Relaxed structures: O

Hydrostatic pressure was applied to O. The atoms and the lattice relaxed at each pressure.

O (Cmcm), relaxed in rVV10 (our DFT code):
{"group": "Cmcm", "cell": {"a": 7.484, "b": 4.064, "c": 3.088}, "sites": [["O", "8g", 0.0819, 0.3151, 0.75]]}

O (Cmcm), relaxed in SCAN+rVV10 (VASP):
{"group": "Cmcm", "cell": {"a": 7.291, "b": 3.993, "c": 2.988}, "sites": [["O", "8g", 0.084, 0.315, 0.75]]}

O (Cmcm), relaxed in r2SCAN+D4 (our DFT code):
{"group": "Cmcm", "cell": {"a": 7.506, "b": 4.111, "c": 3.001}, "sites": [["O", "8g", 0.0802, 0.3202, 0.75]]}

O (Cmcm), relaxed in vdW-DF-cx (SIESTA):
{"group": "Cmcm", "cell": {"a": 7.625, "b": 4.109, "c": 3.005}, "sites": [["O", "8g", 0.081, 0.3179, 0.75]]}

O (Cmcm), at 1.5 GPa, relaxed in r2SCAN+D3(BJ) (our DFT code) (doubtful):
{"group": "Cmcm", "cell": {"a": 7.246, "b": 3.96, "c": 2.982}, "sites": [["O", "8g", 0.083, 0.3135, 0.75]]}

O (Cmcm), at 1.5 GPa, relaxed in rVV10 (our DFT code):
{"group": "Cmcm", "cell": {"a": 7.254, "b": 3.931, "c": 3.067}, "sites": [["O", "8g", 0.0844, 0.3091, 0.75]]}

O (Cmcm), at 1.5 GPa, relaxed in LDA (Quantum ESPRESSO):
{"group": "Cmcm", "cell": {"a": 7.031, "b": 3.799, "c": 2.937}, "sites": [["O", "8g", 0.0858, 0.309, 0.75]]}

O (Cmcm), at 1.5 GPa, relaxed in SCAN+rVV10 (VASP):
{"group": "Cmcm", "cell": {"a": 7.123, "b": 3.892, "c": 2.97}, "sites": [["O", "8g", 0.0859, 0.3104, 0.75]]}

O (Cmcm), at 1.5 GPa, relaxed in r2SCAN+D4 (our DFT code):
{"group": "Cmcm", "cell": {"a": 7.249, "b": 3.962, "c": 2.982}, "sites": [["O", "8g", 0.0829, 0.3136, 0.75]]}

O (Cmcm), at 1.5 GPa, relaxed in HSE06+D3 (VASP):
{"group": "Cmcm", "cell": {"a": 7.389, "b": 4.081, "c": 2.976}, "sites": [["O", "8g", 0.0817, 0.3251, 0.75]]}

O (Cmcm), at 1.5 GPa, relaxed in vdW-DF-cx (SIESTA):
{"group": "Cmcm", "cell": {"a": 7.331, "b": 3.962, "c": 2.981}, "sites": [["O", "8g", 0.0842, 0.3112, 0.75]]}

O (Cmcm), at 3 GPa, relaxed in r2SCAN+D3(BJ) (our DFT code) (doubtful):
{"group": "Cmcm", "cell": {"a": 7.101, "b": 3.873, "c": 2.965}, "sites": [["O", "8g", 0.0846, 0.3095, 0.75]]}

O (Cmcm), at 3 GPa, relaxed in rVV10 (our DFT code):
{"group": "Cmcm", "cell": {"a": 7.116, "b": 3.849, "c": 3.049}, "sites": [["O", "8g", 0.086, 0.3053, 0.75]]}

O (Cmcm), at 3 GPa, relaxed in LDA (Quantum ESPRESSO):
{"group": "Cmcm", "cell": {"a": 6.923, "b": 3.734, "c": 2.924}, "sites": [["O", "8g", 0.0871, 0.3058, 0.75]]}

O (Cmcm), at 3 GPa, relaxed in SCAN+rVV10 (VASP):
{"group": "Cmcm", "cell": {"a": 7.009, "b": 3.821, "c": 2.958}, "sites": [["O", "8g", 0.0873, 0.3072, 0.75]]}

O (Cmcm), at 3 GPa, relaxed in r2SCAN+D4 (our DFT code):
{"group": "Cmcm", "cell": {"a": 7.103, "b": 3.874, "c": 2.965}, "sites": [["O", "8g", 0.0846, 0.3096, 0.75]]}

O (Cmcm), at 3 GPa, relaxed in HSE06+D3 (VASP):
{"group": "Cmcm", "cell": {"a": 7.208, "b": 3.974, "c": 2.957}, "sites": [["O", "8g", 0.0836, 0.3205, 0.75]]}

O (Cmcm), at 3 GPa, relaxed in vdW-DF-cx (SIESTA):
{"group": "Cmcm", "cell": {"a": 7.164, "b": 3.874, "c": 2.963}, "sites": [["O", "8g", 0.0861, 0.3073, 0.75]]}

O (Cmcm), at 6 GPa, relaxed in r2SCAN+D3(BJ) (our DFT code) (doubtful):
{"group": "Cmcm", "cell": {"a": 6.916, "b": 3.761, "c": 2.936}, "sites": [["O", "8g", 0.0868, 0.3042, 0.75]]}

O (Cmcm), at 6 GPa, relaxed in rVV10 (our DFT code):
{"group": "Cmcm", "cell": {"a": 6.936, "b": 3.745, "c": 3.018}, "sites": [["O", "8g", 0.0881, 0.3003, 0.75]]}

O (Cmcm), at 6 GPa, relaxed in LDA (Quantum ESPRESSO):
{"group": "Cmcm", "cell": {"a": 6.775, "b": 3.644, "c": 2.9}, "sites": [["O", "8g", 0.0889, 0.3013, 0.75]]}

O (Cmcm), at 6 GPa, relaxed in SCAN+rVV10 (VASP):
{"group": "Cmcm", "cell": {"a": 6.856, "b": 3.727, "c": 2.929}, "sites": [["O", "8g", 0.0891, 0.3026, 0.75]]}

O (Cmcm), at 6 GPa, relaxed in r2SCAN+D4 (our DFT code):
{"group": "Cmcm", "cell": {"a": 6.918, "b": 3.763, "c": 2.935}, "sites": [["O", "8g", 0.0868, 0.3043, 0.75]]}

O (Cmcm), at 6 GPa, relaxed in HSE06+D3 (VASP):
{"group": "Cmcm", "cell": {"a": 6.989, "b": 3.832, "c": 2.928}, "sites": [["O", "8g", 0.0862, 0.3142, 0.75]]}

O (Cmcm), at 6 GPa, relaxed in vdW-DF-cx (SIESTA):
{"group": "Cmcm", "cell": {"a": 6.96, "b": 3.768, "c": 2.931}, "sites": [["O", "8g", 0.0885, 0.3023, 0.75]]}
